Relaxed structures: BeCdO2

Hydrostatic pressure was applied to BeCdO2. The atoms and the lattice relaxed at each pressure.

BeCdO2 (I-42d), relaxed in r2SCAN (our DFT code):
{"group": "I-42d", "cell": {"a": 4.648, "c": 7.668}, "sites": [["Be", "4b", 0, 0, 0.5], ["Cd", "4a", 0, 0, 0], ["O", "8d", 0.1504, 0.75, 0.625]]}

BeCdO2 (I-42d), relaxed in PBEsol+D3(BJ)-ATM (our DFT code):
{"group": "I-42d", "cell": {"a": 4.611, "c": 7.631}, "sites": [["Be", "4b", 0, 0, 0.5], ["Cd", "4a", 0, 0, 0], ["O", "8d", 0.1507, 0.75, 0.625]]}

BeCdO2 (I-42d), relaxed in mBEEF (VASP):
{"group": "I-42d", "cell": {"a": 4.649, "c": 7.812}, "sites": [["Be", "4b", 0, 0, 0.5], ["Cd", "4a", 0, 0, 0], ["O", "8d", 0.1492, 0.75, 0.625]]}

BeCdO2 (I-42d), relaxed in r2SCAN+D3(BJ)-ATM (our DFT code):
{"group": "I-42d", "cell": {"a": 4.644, "c": 7.616}, "sites": [["Be", "4b", 0, 0, 0.5], ["Cd", "4a", 0, 0, 0], ["O", "8d", 0.1503, 0.75, 0.625]]}

BeCdO2 (I-42d), at 3 GPa, relaxed in r2SCAN (our DFT code):
{"group": "I-42d", "cell": {"a": 4.641, "c": 7.54}, "sites": [["Be", "4b", 0, 0, 0.5], ["Cd", "4a", 0, 0, 0], ["O", "8d", 0.15, 0.75, 0.625]]}

BeCdO2 (I-42d), at 3 GPa, relaxed in PBEsol+D3(BJ)-ATM (our DFT code):
{"group": "I-42d", "cell": {"a": 4.605, "c": 7.501}, "sites": [["Be", "4b", 0, 0, 0.5], ["Cd", "4a", 0, 0, 0], ["O", "8d", 0.1504, 0.75, 0.625]]}

BeCdO2 (I-42d), at 3 GPa, relaxed in mBEEF (VASP):
{"group": "I-42d", "cell": {"a": 4.635, "c": 7.701}, "sites": [["Be", "4b", 0, 0, 0.5], ["Cd", "4a", 0, 0, 0], ["O", "8d", 0.1487, 0.75, 0.625]]}

BeCdO2 (I-42d), at 3 GPa, relaxed in r2SCAN+D3(BJ)-ATM (our DFT code):
{"group": "I-42d", "cell": {"a": 4.638, "c": 7.486}, "sites": [["Be", "4b", 0, 0, 0.5], ["Cd", "4a", 0, 0, 0], ["O", "8d", 0.1499, 0.75, 0.625]]}

BeCdO2 (I-42d), at 6 GPa, relaxed in r2SCAN (our DFT code):
{"group": "I-42d", "cell": {"a": 4.637, "c": 7.41}, "sites": [["Be", "4b", 0, 0, 0.5], ["Cd", "4a", 0, 0, 0], ["O", "8d", 0.1498, 0.75, 0.625]]}

BeCdO2 (I-42d), at 6 GPa, relaxed in PBEsol+D3(BJ)-ATM (our DFT code):
{"group": "I-42d", "cell": {"a": 4.603, "c": 7.367}, "sites": [["Be", "4b", 0, 0, 0.5], ["Cd", "4a", 0, 0, 0], ["O", "8d", 0.1502, 0.75, 0.625]]}

BeCdO2 (I-42d), at 6 GPa, relaxed in mBEEF (VASP):
{"group": "I-42d", "cell": {"a": 4.625, "c": 7.587}, "sites": [["Be", "4b", 0, 0, 0.5], ["Cd", "4a", 0, 0, 0], ["O", "8d", 0.1484, 0.75, 0.625]]}

BeCdO2 (I-42d), at 6 GPa, relaxed in r2SCAN+D3(BJ)-ATM (our DFT code):
{"group": "I-42d", "cell": {"a": 4.636, "c": 7.352}, "sites": [["Be", "4b", 0, 0, 0.5], ["Cd", "4a", 0, 0, 0], ["O", "8d", 0.1497, 0.75, 0.625]]}

BeCdO2 (I-42d), at 12 GPa, relaxed in r2SCAN (our DFT code):
{"group": "I-42d", "cell": {"a": 4.641, "c": 7.137}, "sites": [["Be", "4b", 0, 0, 0.5], ["Cd", "4a", 0, 0, 0], ["O", "8d", 0.1495, 0.75, 0.625]]}

BeCdO2 (I-42d), at 12 GPa, relaxed in PBEsol (VASP):
{"group": "I-42d", "cell": {"a": 4.626, "c": 7.209}, "sites": [["Be", "4b", 0, 0, 0.5], ["Cd", "4a", 0, 0, 0], ["O", "8d", 0.149, 0.75, 0.625]]}

BeCdO2 (I-42d), at 12 GPa, relaxed in PBEsol+D3(BJ)-ATM (our DFT code):
{"group": "I-42d", "cell": {"a": 4.613, "c": 7.076}, "sites": [["Be", "4b", 0, 0, 0.5], ["Cd", "4a", 0, 0, 0], ["O", "8d", 0.1501, 0.75, 0.625]]}

BeCdO2 (I-42d), at 12 GPa, relaxed in mBEEF (VASP):
{"group": "I-42d", "cell": {"a": 4.619, "c": 7.34}, "sites": [["Be", "4b", 0, 0, 0.5], ["Cd", "4a", 0, 0, 0], ["O", "8d", 0.148, 0.75, 0.625]]}

BeCdO2 (I-42d), at 12 GPa, relaxed in r2SCAN+D3(BJ)-ATM (our DFT code):
{"group": "I-42d", "cell": {"a": 4.644, "c": 7.072}, "sites": [["Be", "4b", 0, 0, 0.5], ["Cd", "4a", 0, 0, 0], ["O", "8d", 0.1495, 0.75, 0.625]]}
